Relaxed structures: LaTaO4

In LaTaO4, one La atom in 4 was replaced by K or Cd. All runs used one cell of 24 atoms, in which the atoms and the lattice relaxed.

LaTaO4 (P21/c), relaxed in optPBE-vdW (VASP):
{"group": "P2_1/c", "cell": {"a": 7.739, "b": 5.616, "c": 7.868, "beta": 101.2}, "sites": [["La", "4e", 0.155, 0.2263, 0.4018], ["O", "4e", 0.1176, 0.5174, 0.1695], ["O", "4e", 0.1664, 0.5081, 0.6348], ["O", "4e", 0.3323, 0.6625, 0.9473], ["O", "4e", 0.4462, 0.0848, 0.7915], ["Ta", "4e", 0.3332, 0.7344, 0.1985]]}

K substituting for La in LaTaO4 (P21/c), 1 in 4, spin-polarized, relaxed in r2SCAN (our DFT code):
24
Lattice="-0.1448 -5.7963 0.0084 -7.7065 -0.2042 0.1667 1.7432 0.0504 -7.6513" pbc="T T T"
O -1.019 -1.895 -7.23
La 0.365 -4.296 -6.906
O -5.22 -5.604 -6.365
O -5.54 -3.046 -6.082
Ta -4.005 -4.181 -6.021
O -2.393 -5.395 -5.478
O -3.124 -2.419 -5.434
Ta -1.334 -1.609 -5.31
O 0.18 -0.342 -5.173
O -0.397 -3.165 -4.894
La -5.243 -1.238 -4.393
O -4.134 -4.782 -4.089
O -1.698 -1.275 -3.374
La -0.935 -4.758 -3.189
O -5.505 -2.846 -2.703
O -6.334 -5.456 -2.577
Ta -4.79 -4.438 -2.115
O -2.889 -3.526 -1.945
O -3.805 -0.536 -1.842
Ta -2.283 -1.59 -1.482
O -0.805 -3.074 -1.31
O -1.087 -0.215 -1.028
K -6.23 -1.537 -0.572
O -5.072 -4.18 -0.202

K substituting for La in LaTaO4 (P21/c), 1 in 4, spin-polarized, relaxed in PBEsol (our DFT code):
24
Lattice="-0.1694 -5.7274 0.0111 -7.7223 -0.2343 0.1479 1.7281 0.0612 -7.6446" pbc="T T T"
O -1.037 -1.882 -7.232
La 0.402 -4.194 -6.874
O -5.233 -5.576 -6.379
O -5.531 -3.014 -6.081
Ta -3.993 -4.171 -6.004
O -2.401 -5.336 -5.448
O -3.125 -2.414 -5.393
Ta -1.356 -1.552 -5.32
O 0.192 -0.304 -5.186
O -0.38 -3.1 -4.881
La -5.293 -1.253 -4.416
O -4.257 -4.764 -4.086
O -1.657 -1.234 -3.361
La -0.975 -4.664 -3.188
O -5.544 -2.855 -2.722
O -6.424 -5.436 -2.575
Ta -4.835 -4.478 -2.102
O -3.03 -3.442 -2.071
O -3.838 -0.584 -1.892
Ta -2.242 -1.589 -1.483
O -0.876 -3.049 -1.31
O -1.123 -0.152 -1.017
K -6.325 -1.593 -0.607
O -5.082 -4.171 -0.202

K substituting for La in LaTaO4 (P21/c), 1 in 4, spin-polarized, relaxed in HSE06 (our DFT code) (doubtful):
24
Lattice="-0.1261 -5.8013 0.0178 -7.7627 -0.1785 0.1176 1.7078 0.0581 -7.6062" pbc="T T T"
O -1.059 -1.902 -7.188
La 0.376 -4.295 -6.851
O -5.296 -5.56 -6.355
O -5.601 -3.017 -6.069
Ta -4.069 -4.141 -6.009
O -2.456 -5.406 -5.523
O -3.178 -2.407 -5.41
Ta -1.372 -1.627 -5.276
O 0.128 -0.354 -5.136
O -0.463 -3.187 -4.863
La -5.314 -1.188 -4.415
O -4.131 -4.81 -4.105
O -1.747 -1.236 -3.368
La -0.902 -4.791 -3.145
O -5.508 -2.813 -2.73
O -6.345 -5.421 -2.613
Ta -4.8 -4.398 -2.153
O -2.895 -3.499 -1.96
O -3.836 -0.499 -1.804
Ta -2.345 -1.576 -1.48
O -0.83 -3.069 -1.318
O -1.124 -0.215 -1.024
K -6.287 -1.5 -0.619
O -5.117 -4.15 -0.236

Cd substituting for La in LaTaO4 (P21/c), 1 in 4, spin-polarized, relaxed in r2SCAN (our DFT code) (doubtful: the result may have an error that comes from the set-up or the analysis):
24
Lattice="0.0911 -5.5806 0.0182 -7.6436 0.1295 -0.016 1.5497 0.0001 -7.5919" pbc="T T T"
O -1.056 -1.724 -7.195
La 0.112 -3.956 -6.81
O -4.855 -0.08 -6.69
O -5.431 -2.98 -6.269
Ta -3.83 -4.098 -6.184
O -2.064 -5.006 -5.914
O -3.068 -2.293 -5.361
Ta -1.513 -1.199 -5.263
O 0.284 -5.565 -4.999
O -0.244 -2.593 -4.789
La -5.547 -1.244 -4.603
O -4.223 -4.638 -4.217
O -1.863 -0.781 -3.385
La -0.438 -4.212 -3.035
O -5.846 -2.922 -2.795
O -6.136 0.004 -2.398
Ta -4.503 -4.187 -2.335
O -2.876 -3.164 -2.255
O -4.019 -0.418 -1.636
Ta -2.154 -1.387 -1.479
O -0.581 -2.45 -1.271
O -1.169 -5.354 -1.057
Cd -6.13 -1.571 -0.731
O -4.883 -3.593 -0.402

Cd substituting for La in LaTaO4 (P21/c), 1 in 4, spin-polarized, relaxed in PBEsol (our DFT code):
24
Lattice="0.1155 -5.5035 0.0479 -7.6704 0.1607 -0.0427 1.5291 0.0336 -7.5624" pbc="T T T"
O -1.086 -1.683 -7.147
La 0.054 -3.849 -6.804
O -4.86 -0.092 -6.699
Ta -3.86 -3.975 -6.159
O -5.525 -2.984 -6.152
O -2.094 -4.892 -5.906
O -3.139 -2.21 -5.335
Ta -1.543 -1.144 -5.253
O 0.255 -5.45 -5.013
O -0.279 -2.537 -4.752
La -5.643 -1.156 -4.625
O -4.209 -4.562 -4.185
O -1.866 -0.723 -3.365
La -0.346 -4.149 -2.957
O -5.788 -2.76 -2.793
O -6.231 0.131 -2.515
Ta -4.517 -4.16 -2.303
O -2.844 -3.137 -2.186
O -3.908 -0.341 -1.552
Ta -2.194 -1.337 -1.489
O -0.561 -2.449 -1.221
O -1.014 -5.331 -0.986
Cd -6.16 -1.434 -0.885
O -4.953 -3.486 -0.405

Cd substituting for La in LaTaO4 (P21/c), 1 in 4, spin-polarized, relaxed in optPBE-vdW (VASP):
24
Lattice="0.1168 -5.5954 0.0428 -7.7785 0.1628 -0.0329 1.5609 0.0265 -7.658" pbc="T T T"
O -1.085 -1.717 -7.236
La 0.069 -3.921 -6.884
O -4.929 -0.087 -6.762
Ta -3.902 -4.051 -6.235
O -5.588 -3.049 -6.213
O -2.123 -4.994 -5.983
O -3.165 -2.26 -5.407
Ta -1.561 -1.173 -5.31
O 0.263 -5.556 -5.089
O -0.294 -2.59 -4.806
La -5.714 -1.18 -4.671
O -4.245 -4.657 -4.229
O -1.878 -0.744 -3.407
La -0.351 -4.218 -2.996
O -5.851 -2.818 -2.846
O -6.316 0.142 -2.537
Ta -4.575 -4.224 -2.345
O -2.907 -3.167 -2.205
O -3.948 -0.341 -1.587
Ta -2.225 -1.357 -1.497
O -0.573 -2.48 -1.253
O -1.048 -5.409 -0.996
Cd -6.238 -1.459 -0.879
O -5.027 -3.565 -0.402

Cd substituting for La in LaTaO4 (P21/c), 1 in 4, spin-polarized, relaxed in HSE06 (our DFT code) (doubtful: the result may have an error that comes from the set-up or the analysis):
24
Lattice="0.0942 -5.5727 0.0165 -7.6676 0.1331 -0.0242 1.5464 -0.0032 -7.5801" pbc="T T T"
O -1.057 -1.725 -7.189
La 0.115 -3.944 -6.791
O -4.864 -0.085 -6.673
O -5.447 -2.987 -6.252
Ta -3.84 -4.098 -6.173
O -2.073 -5.001 -5.926
O -3.07 -2.293 -5.364
Ta -1.523 -1.194 -5.254
O 0.275 -5.559 -4.996
O -0.259 -2.59 -4.785
La -5.585 -1.237 -4.61
O -4.235 -4.639 -4.22
O -1.856 -0.769 -3.383
La -0.431 -4.202 -3.027
O -5.873 -2.942 -2.825
O -6.116 -0.028 -2.38
Ta -4.508 -4.167 -2.341
O -2.903 -3.134 -2.262
O -4.036 -0.397 -1.664
Ta -2.161 -1.376 -1.475
O -0.598 -2.444 -1.281
O -1.191 -5.33 -1.06
Cd -6.168 -1.589 -0.711
O -4.919 -3.584 -0.414
